Relaxed structures: Fe

In pure Fe, one Fe atom in 32 was replaced by Cu, Ru or Pt. All runs used one cell of 32 atoms, in which the atoms and the lattice relaxed.

Ru substituting for Fe in Fe (I4/mmm), 1 in 32, spin-polarized, relaxed in PBE (VASP):
{"group": "I4/mmm", "cell": {"a": 9.722, "c": 7.38}, "sites": [["Fe", "2b", 0, 0, 0.5], ["Fe", "4c", 0, 0.5, 0], ["Fe", "8h", 0.2498, 0.2498, 0], ["Fe", "8i", 0, 0.2552, 0], ["Fe", "8j", 0, 0.2507, 0.5], ["Fe", "16k", 0.1248, 0.3752, 0.25], ["Fe", "16m", 0.1261, 0.1261, 0.2526], ["Ru", "2a", 0, 0, 0]]}

Pt substituting for Fe in Fe (I4/mmm), 1 in 32, spin-polarized, relaxed in PBE (VASP):
{"group": "I4/mmm", "cell": {"a": 9.745, "c": 7.385}, "sites": [["Fe", "2b", 0, 0, 0.5], ["Fe", "4c", 0, 0.5, 0], ["Fe", "8h", 0.2498, 0.2498, 0.5], ["Fe", "8i", 0, 0.2576, 0], ["Fe", "8j", 0, 0.2517, 0.5], ["Fe", "16k", 0.1248, 0.3752, 0.25], ["Fe", "16m", 0.1272, 0.1272, 0.2559], ["Pt", "2a", 0, 0, 0]]}
